Relaxed structures: Ga4TeSe2S

Biaxial strain was applied to Ga4TeSe2S in the (0001) plane. Positive strain is tensile. Indices refer to the conventional cell of the ordered crystal (R3m). The atoms and the rest of the lattice relaxed, so that the only stress is the imposed one.

Ga4TeSe2S (R3m), -2.4% biaxial strain in the (0001) plane, relaxed in PBE+D3(BJ) (VASP):
{"group": "R3m", "cell": {"a": 3.722, "c": 48.386}, "sites": [["Ga", "3a", 0, 0, 0.0489], ["Ga", "3a", 0, 0, 0.505], ["Ga", "3a", 0, 0, 0.5555], ["Ga", "3a", 0, 0, 0.9986], ["S", "3a", 0, 0, 0.3106], ["Se", "3a", 0, 0, 0.8134], ["Se", "3a", 0, 0, 0.9135], ["Te", "3a", 0, 0, 0.4121]]}

Ga4TeSe2S (R3m), -1.2% biaxial strain in the (0001) plane, relaxed in PBE+D3(BJ) (VASP):
{"group": "R3m", "cell": {"a": 3.767, "c": 48.029}, "sites": [["Ga", "3a", 0, 0, 0.0017], ["Ga", "3a", 0, 0, 0.4443], ["Ga", "3a", 0, 0, 0.4951], ["Ga", "3a", 0, 0, 0.9509], ["S", "3a", 0, 0, 0.6894], ["Se", "3a", 0, 0, 0.0865], ["Se", "3a", 0, 0, 0.1865], ["Te", "3a", 0, 0, 0.588]]}

Ga4TeSe2S (R3m), +1.2% biaxial strain in the (0001) plane, relaxed in PBE+D3(BJ) (VASP):
{"group": "R3m", "cell": {"a": 3.859, "c": 47.241}, "sites": [["Ga", "3a", 0, 0, 0.0023], ["Ga", "3a", 0, 0, 0.4437], ["Ga", "3a", 0, 0, 0.4955], ["Ga", "3a", 0, 0, 0.9506], ["S", "3a", 0, 0, 0.6893], ["Se", "3a", 0, 0, 0.0864], ["Se", "3a", 0, 0, 0.1864], ["Te", "3a", 0, 0, 0.5881]]}

Ga4TeSe2S (R3m), +2.4% biaxial strain in the (0001) plane, relaxed in PBE+D3(BJ) (VASP):
{"group": "R3m", "cell": {"a": 3.905, "c": 46.814}, "sites": [["Ga", "3a", 0, 0, 0.0026], ["Ga", "3a", 0, 0, 0.4434], ["Ga", "3a", 0, 0, 0.4957], ["Ga", "3a", 0, 0, 0.9503], ["S", "3a", 0, 0, 0.6893], ["Se", "3a", 0, 0, 0.0864], ["Se", "3a", 0, 0, 0.1864], ["Te", "3a", 0, 0, 0.5881]]}

Ga4TeSe2S (R3m), +2.4% biaxial strain in the (0001) plane, other dimensions held, relaxed in PBE+D3(BJ) (VASP):
{"group": "R3m", "cell": {"a": 3.905, "c": 47.641}, "sites": [["Ga", "3a", 0, 0, 0.0021], ["Ga", "3a", 0, 0, 0.4438], ["Ga", "3a", 0, 0, 0.4954], ["Ga", "3a", 0, 0, 0.9507], ["S", "3a", 0, 0, 0.6886], ["Se", "3a", 0, 0, 0.0871], ["Se", "3a", 0, 0, 0.1857], ["Te", "3a", 0, 0, 0.5888]]}
